Relaxed structures: TiNiGe

One point defect at a time was put into TiNiGe: Ge vacancy (next to 6 Ni and 3 Ti); Ge vacancy (next to 3 Ni and 6 Ti). The perfect cell has 27 atoms. Its lattice was held, and the atoms relaxed.

TiNiGe (P31m), relaxed in r2SCAN:
{"group": "P31m", "cell": {"a": 6.207, "c": 3.695}, "sites": [["Ge", "1a", 0, 0, 0.9999], ["Ge", "2b", "1/3", "2/3", 0.5001], ["Ni", "3c", 0, 0.7509, 0.4999], ["Ti", "3c", 0, 0.4231, 0.0001]]}

TiNiGe (started in P31m), relaxed in PBEsol:
{"group": "P-62m", "cell": {"a": 6.176, "c": 3.674}, "sites": [["Ge", "1b", 0, 0, 0.5], ["Ge", "2c", "1/3", "2/3", 0], ["Ni", "3f", 0, 0.2482, 0], ["Ti", "3g", 0, 0.5773, 0.5]]}

A neutral Ge vacancy (next to 6 Ni and 3 Ti) in TiNiGe (P31m), 27-atom cell, relaxed in r2SCAN:
{"group": "R3m", "cell": {"a": 10.752, "c": 11.085}, "sites": [["Ge", "3a", 0, 0, 0.3352], ["Ge", "3a", 0, 0, 0.6649], ["Ge", "18c", 0.0022, 0.3301, 0.8332], ["Ni", "9b", 0.0796, 0.1592, 0.8323], ["Ni", "9b", 0.0802, 0.1603, 0.1662], ["Ni", "9b", 0.0841, 0.1682, 0.5011], ["Ti", "9b", 0.1912, 0.3825, 0.0047], ["Ti", "9b", 0.1922, 0.3843, 0.3294], ["Ti", "9b", 0.2194, 0.4387, 0.6665]]}

A neutral Ge vacancy (next to 6 Ni and 3 Ti) in TiNiGe (P31m), 27-atom cell, relaxed in PBEsol:
{"group": "R3m", "cell": {"a": 10.698, "c": 11.021}, "sites": [["Ge", "3a", 0, 0, 0.3356], ["Ge", "3a", 0, 0, 0.6649], ["Ge", "18c", 0.0026, 0.3307, 0.8332], ["Ni", "9b", 0.0797, 0.1593, 0.8322], ["Ni", "9b", 0.0799, 0.1598, 0.1656], ["Ni", "9b", 0.0843, 0.1686, 0.5018], ["Ti", "9b", 0.1916, 0.3832, 0.0049], ["Ti", "9b", 0.1922, 0.3843, 0.3296], ["Ti", "9b", 0.2181, 0.4361, 0.666]]}

A neutral Ge vacancy (next to 3 Ni and 6 Ti) in TiNiGe (P31m), 27-atom cell, relaxed in r2SCAN:
{"group": "R3", "cell": {"a": 10.752, "c": 11.085}, "sites": [["Ge", "3a", 0, 0, 0.4935], ["Ge", "3a", 0, 0, 0.8404], ["Ge", "9b", 0.0018, 0.6722, 0.0006], ["Ge", "9b", 0.0056, 0.3277, 0.5], ["Ni", "9b", 0.077, 0.8294, 0.5004], ["Ni", "9b", 0.0795, 0.5773, 0.4987], ["Ni", "9b", 0.0824, 0.8334, 0.1686], ["Ti", "9b", 0.1804, 0.0434, 0.3145], ["Ti", "9b", 0.1819, 0.0397, 0.0155], ["Ti", "9b", 0.1886, 0.0521, 0.6682]]}

A neutral Ge vacancy (next to 3 Ni and 6 Ti) in TiNiGe (P31m), 27-atom cell, relaxed in PBEsol:
{"group": "R3", "cell": {"a": 10.698, "c": 11.021}, "sites": [["Ge", "3a", 0, 0, 0.1736], ["Ge", "3a", 0, 0, 0.8271], ["Ge", "9b", 0.0015, 0.672, 0.334], ["Ge", "9b", 0.0052, 0.3278, 0.8332], ["Ni", "9b", 0.077, 0.8289, 0.8334], ["Ni", "9b", 0.0793, 0.5779, 0.8324], ["Ni", "9b", 0.082, 0.8332, 0.5023], ["Ti", "9b", 0.181, 0.0444, 0.6484], ["Ti", "9b", 0.183, 0.0415, 0.3479], ["Ti", "9b", 0.189, 0.0527, 0.0016]]}
